Relaxed structures: Sc2Si2O7

In Sc2Si2O7, one Sc atom in 8 was replaced by V or Te. All runs used one cell of 44 atoms, in which the atoms and the lattice relaxed.

V substituting for Sc in Sc2Si2O7 (C2/m), 1 in 8, spin-polarized, relaxed in HSE06:
{"group": "C2", "cell": {"a": 12.484, "b": 8.486, "c": 10.136, "beta": 111.19}, "sites": [["O", "4c", 0.0145, 0.2484, 0.8767], ["O", "4c", 0.0177, 0.7515, 0.377], ["O", "4c", 0.0565, 0.9087, 0.1632], ["O", "4c", 0.0646, 0.5934, 0.1702], ["O", "4c", 0.0657, 0.4082, 0.6726], ["O", "4c", 0.0659, 0.0929, 0.6712], ["O", "4c", 0.1244, 0.2498, 0.3786], ["O", "4c", 0.1297, 0.7339, 0.8702], ["O", "4c", 0.1755, 0.093, 0.0741], ["O", "4c", 0.1855, 0.4083, 0.0784], ["O", "4c", 0.1862, 0.5934, 0.5798], ["O", "4c", 0.1862, 0.9088, 0.5795], ["O", "4c", 0.2307, 0.7532, 0.3705], ["O", "4c", 0.2333, 0.2516, 0.8734], ["Sc", "2a", 0, 0.44, 0], ["Sc", "2b", 0, 0.5603, 0.5], ["Sc", "2b", 0, 0.9406, 0.5], ["Sc", "4c", 0.247, 0.9416, 0.2477], ["Sc", "4c", 0.2493, 0.5612, 0.2498], ["Si", "4c", 0.0071, 0.7497, 0.2115], ["Si", "4c", 0.0108, 0.2497, 0.7142], ["Si", "4c", 0.2362, 0.2481, 0.0349], ["Si", "4c", 0.2393, 0.7512, 0.5348], ["V", "2a", 0, 0.0658, 0]]}

V substituting for Sc in Sc2Si2O7 (C2/m), 1 in 8, spin-polarized, relaxed in PBEsol:
{"group": "C2", "cell": {"a": 12.471, "b": 8.463, "c": 10.154, "beta": 111.4}, "sites": [["O", "4c", 0.0151, 0.2485, 0.878], ["O", "4c", 0.0189, 0.7516, 0.3787], ["O", "4c", 0.0568, 0.9101, 0.1629], ["O", "4c", 0.0652, 0.5916, 0.1708], ["O", "4c", 0.0664, 0.4098, 0.6731], ["O", "4c", 0.0667, 0.0911, 0.6719], ["O", "4c", 0.1244, 0.2493, 0.3794], ["O", "4c", 0.1299, 0.7323, 0.8694], ["O", "4c", 0.1743, 0.0922, 0.0739], ["O", "4c", 0.1852, 0.4104, 0.0775], ["O", "4c", 0.1855, 0.5918, 0.5791], ["O", "4c", 0.1858, 0.9105, 0.5791], ["O", "4c", 0.2295, 0.7536, 0.3684], ["O", "4c", 0.2326, 0.2518, 0.8719], ["Sc", "2a", 0, 0.4403, 0], ["Sc", "2b", 0, 0.5596, 0.5], ["Sc", "2b", 0, 0.9413, 0.5], ["Sc", "4c", 0.2468, 0.9426, 0.2475], ["Sc", "4c", 0.2491, 0.5606, 0.2497], ["Si", "4c", 0.008, 0.7496, 0.2124], ["Si", "4c", 0.0117, 0.2497, 0.715], ["Si", "4c", 0.2354, 0.2483, 0.0338], ["Si", "4c", 0.2382, 0.7512, 0.5335], ["V", "2a", 0, 0.0659, 0]]}

V substituting for Sc in Sc2Si2O7 (C2/m), 1 in 8, spin-polarized, relaxed in r2SCAN:
{"group": "C2", "cell": {"a": 12.497, "b": 8.47, "c": 10.147, "beta": 111.01}, "sites": [["O", "4c", 0.0139, 0.2485, 0.8763], ["O", "4c", 0.0174, 0.7515, 0.377], ["O", "4c", 0.0565, 0.9091, 0.1639], ["O", "4c", 0.0647, 0.593, 0.1709], ["O", "4c", 0.0658, 0.4086, 0.6733], ["O", "4c", 0.0662, 0.0925, 0.6719], ["O", "4c", 0.1243, 0.2495, 0.3791], ["O", "4c", 0.1297, 0.7334, 0.8699], ["O", "4c", 0.1754, 0.0929, 0.0735], ["O", "4c", 0.1855, 0.4088, 0.0776], ["O", "4c", 0.1861, 0.5931, 0.5791], ["O", "4c", 0.1863, 0.9091, 0.579], ["O", "4c", 0.2309, 0.7534, 0.3704], ["O", "4c", 0.2339, 0.2517, 0.8736], ["Sc", "2a", 0, 0.4404, 0], ["Sc", "2b", 0, 0.5597, 0.5], ["Sc", "2b", 0, 0.9412, 0.5], ["Sc", "4c", 0.247, 0.9424, 0.2476], ["Sc", "4c", 0.2492, 0.5607, 0.2497], ["Si", "4c", 0.0068, 0.7496, 0.2118], ["Si", "4c", 0.0105, 0.2497, 0.7142], ["Si", "4c", 0.2367, 0.2481, 0.0348], ["Si", "4c", 0.2397, 0.7512, 0.5345], ["V", "2a", 0, 0.0652, 0]]}

V substituting for Sc in Sc2Si2O7 (C2/m), 1 in 8, spin-polarized, relaxed in r2SCAN+rVV10:
{"group": "C2", "cell": {"a": 12.466, "b": 8.442, "c": 10.137, "beta": 110.97}, "sites": [["O", "4c", 0.0137, 0.2485, 0.8765], ["O", "4c", 0.0175, 0.7516, 0.3774], ["O", "4c", 0.0565, 0.9095, 0.1642], ["O", "4c", 0.0648, 0.5923, 0.1715], ["O", "4c", 0.0661, 0.4092, 0.6739], ["O", "4c", 0.0664, 0.092, 0.6726], ["O", "4c", 0.1242, 0.2495, 0.3796], ["O", "4c", 0.1298, 0.7327, 0.8694], ["O", "4c", 0.1751, 0.0923, 0.0728], ["O", "4c", 0.1854, 0.4094, 0.0769], ["O", "4c", 0.186, 0.5926, 0.5785], ["O", "4c", 0.1862, 0.9097, 0.5784], ["O", "4c", 0.2308, 0.7535, 0.3698], ["O", "4c", 0.2341, 0.2518, 0.8734], ["Sc", "2a", 0, 0.441, 0], ["Sc", "2b", 0, 0.5592, 0.5], ["Sc", "2b", 0, 0.9418, 0.5], ["Sc", "4c", 0.2469, 0.9431, 0.2475], ["Sc", "4c", 0.2492, 0.5602, 0.2497], ["Si", "4c", 0.0069, 0.7495, 0.2123], ["Si", "4c", 0.0106, 0.2498, 0.7146], ["Si", "4c", 0.2367, 0.2481, 0.0344], ["Si", "4c", 0.2395, 0.7512, 0.5339], ["V", "2a", 0, 0.0649, 0]]}

Te substituting for Sc in Sc2Si2O7 (C2/m), 1 in 8, spin-polarized, relaxed in HSE06:
{"group": "C2", "cell": {"a": 12.585, "b": 8.56, "c": 10.133, "beta": 109.72}, "sites": [["O", "4c", 0.0078, 0.2495, 0.8749], ["O", "4c", 0.0116, 0.7474, 0.3727], ["O", "4c", 0.056, 0.3994, 0.6672], ["O", "4c", 0.0626, 0.5988, 0.1662], ["O", "4c", 0.0629, 0.0884, 0.6712], ["O", "4c", 0.0846, 0.9134, 0.1921], ["O", "4c", 0.1107, 0.7978, 0.8904], ["O", "4c", 0.1295, 0.234, 0.3735], ["O", "4c", 0.1781, 0.5843, 0.5692], ["O", "4c", 0.1844, 0.8985, 0.5809], ["O", "4c", 0.1856, 0.4076, 0.0792], ["O", "4c", 0.2292, 0.1036, 0.1135], ["O", "4c", 0.2307, 0.2459, 0.875], ["O", "4c", 0.2363, 0.7413, 0.375], ["Sc", "2a", 0, 0.4444, 0], ["Sc", "2b", 0, 0.5567, 0.5], ["Sc", "2b", 0, 0.9352, 0.5], ["Sc", "4c", 0.2373, 0.4366, 0.7426], ["Sc", "4c", 0.2475, 0.0579, 0.7509], ["Si", "4c", 0.0035, 0.242, 0.7106], ["Si", "4c", 0.0159, 0.7585, 0.2148], ["Si", "4c", 0.2379, 0.7416, 0.5361], ["Si", "4c", 0.2453, 0.7605, 0.9567], ["Te", "2a", 0, 0.0495, 0]]}

Te substituting for Sc in Sc2Si2O7 (C2/m), 1 in 8, spin-polarized, relaxed in PBEsol:
{"group": "C2", "cell": {"a": 12.565, "b": 8.546, "c": 10.15, "beta": 109.89}, "sites": [["O", "4c", 0.0086, 0.2521, 0.8757], ["O", "4c", 0.0117, 0.7475, 0.3739], ["O", "4c", 0.0565, 0.4008, 0.6667], ["O", "4c", 0.0639, 0.5971, 0.1672], ["O", "4c", 0.064, 0.0869, 0.6718], ["O", "4c", 0.0855, 0.9146, 0.1931], ["O", "4c", 0.1103, 0.7971, 0.8921], ["O", "4c", 0.1293, 0.2325, 0.3744], ["O", "4c", 0.1777, 0.5827, 0.5684], ["O", "4c", 0.1839, 0.8996, 0.5808], ["O", "4c", 0.1852, 0.4096, 0.0782], ["O", "4c", 0.2275, 0.1032, 0.1133], ["O", "4c", 0.2293, 0.2459, 0.873], ["O", "4c", 0.2349, 0.7417, 0.3732], ["Sc", "2a", 0, 0.4448, 0], ["Sc", "2b", 0, 0.5562, 0.5], ["Sc", "2b", 0, 0.9361, 0.5], ["Sc", "4c", 0.2368, 0.4371, 0.742], ["Sc", "4c", 0.2477, 0.0573, 0.7509], ["Si", "4c", 0.0046, 0.242, 0.7114], ["Si", "4c", 0.0168, 0.7579, 0.2159], ["Si", "4c", 0.2373, 0.7416, 0.5352], ["Si", "4c", 0.2463, 0.7607, 0.958], ["Te", "2a", 0, 0.0473, 0]]}

Te substituting for Sc in Sc2Si2O7 (C2/m), 1 in 8, spin-polarized, relaxed in r2SCAN:
{"group": "C2", "cell": {"a": 12.588, "b": 8.555, "c": 10.144, "beta": 109.57}, "sites": [["O", "4c", 0.0077, 0.2504, 0.8749], ["O", "4c", 0.0108, 0.7472, 0.3725], ["O", "4c", 0.0557, 0.3992, 0.6673], ["O", "4c", 0.0627, 0.5994, 0.1665], ["O", "4c", 0.0631, 0.0878, 0.672], ["O", "4c", 0.0852, 0.9143, 0.1942], ["O", "4c", 0.1105, 0.799, 0.891], ["O", "4c", 0.1296, 0.2328, 0.3732], ["O", "4c", 0.178, 0.5834, 0.568], ["O", "4c", 0.1843, 0.8981, 0.5805], ["O", "4c", 0.1853, 0.4079, 0.0786], ["O", "4c", 0.2302, 0.1038, 0.1142], ["O", "4c", 0.2308, 0.2457, 0.875], ["O", "4c", 0.2368, 0.741, 0.3752], ["Sc", "2a", 0, 0.4457, 0], ["Sc", "2b", 0, 0.556, 0.5], ["Sc", "2b", 0, 0.9355, 0.5], ["Sc", "4c", 0.237, 0.4367, 0.742], ["Sc", "4c", 0.2474, 0.0573, 0.7509], ["Si", "4c", 0.0032, 0.2416, 0.7107], ["Si", "4c", 0.0156, 0.7592, 0.215], ["Si", "4c", 0.2382, 0.7411, 0.536], ["Si", "4c", 0.245, 0.7609, 0.957], ["Te", "2a", 0, 0.0495, 0]]}

Te substituting for Sc in Sc2Si2O7 (C2/m), 1 in 8, spin-polarized, relaxed in r2SCAN+rVV10:
{"group": "C2", "cell": {"a": 12.549, "b": 8.528, "c": 10.13, "beta": 109.51}, "sites": [["O", "4c", 0.0075, 0.2503, 0.8753], ["O", "4c", 0.0103, 0.747, 0.3726], ["O", "4c", 0.0557, 0.3996, 0.6678], ["O", "4c", 0.0629, 0.5995, 0.1669], ["O", "4c", 0.0636, 0.0871, 0.6725], ["O", "4c", 0.0854, 0.9157, 0.1956], ["O", "4c", 0.1103, 0.8, 0.8917], ["O", "4c", 0.1295, 0.2318, 0.3733], ["O", "4c", 0.1778, 0.5823, 0.567], ["O", "4c", 0.1843, 0.8981, 0.5802], ["O", "4c", 0.1848, 0.4085, 0.0777], ["O", "4c", 0.2303, 0.104, 0.1143], ["O", "4c", 0.2305, 0.2456, 0.8745], ["O", "4c", 0.2368, 0.7409, 0.3748], ["Sc", "2a", 0, 0.4464, 0], ["Sc", "2b", 0, 0.5553, 0.5], ["Sc", "2b", 0, 0.9358, 0.5], ["Sc", "4c", 0.2369, 0.4369, 0.7417], ["Sc", "4c", 0.2477, 0.0566, 0.7509], ["Si", "4c", 0.0035, 0.2412, 0.7112], ["Si", "4c", 0.0156, 0.7597, 0.2154], ["Si", "4c", 0.2381, 0.7407, 0.5355], ["Si", "4c", 0.2451, 0.7612, 0.9575], ["Te", "2a", 0, 0.0493, 0]]}
